Relaxed structures: ZrNi2Si2

In ZrNi2Si2, a fraction x of the Zr atoms was replaced by Hf. Every composition used one cell of 10 atoms with 2 of these sites, and the atoms and the lattice relaxed.

ZrNi2Si2 (Fmmm), relaxed in PBEsol (VASP):
{"group": "Fmmm", "cell": {"a": 5.278, "b": 5.281, "c": 9.63}, "sites": [["Ni", "8f", 0.25, 0.25, 0.25], ["Si", "8i", 0, 0, 0.3798], ["Zr", "4a", 0, 0, 0]]}

HfZrNi4Si4 (Cmmm), relaxed in LDA (GPAW):
{"group": "Cmmm", "cell": {"a": 5.226, "b": 9.535, "c": 5.227}, "sites": [["Hf", "2a", 0, 0, 0], ["Ni", "8m", 0.25, 0.25, 0.2494], ["Si", "4i", 0, 0.3801, 0], ["Si", "4j", 0, 0.1202, 0.5], ["Zr", "2c", 0, 0.5, 0.5]]}

HfNi2Si2 (Fmmm), relaxed in PBEsol (VASP):
{"group": "Fmmm", "cell": {"a": 5.248, "b": 5.251, "c": 9.598}, "sites": [["Hf", "4a", 0, 0, 0], ["Ni", "8f", 0.25, 0.25, 0.25], ["Si", "8i", 0, 0, 0.3807]]}
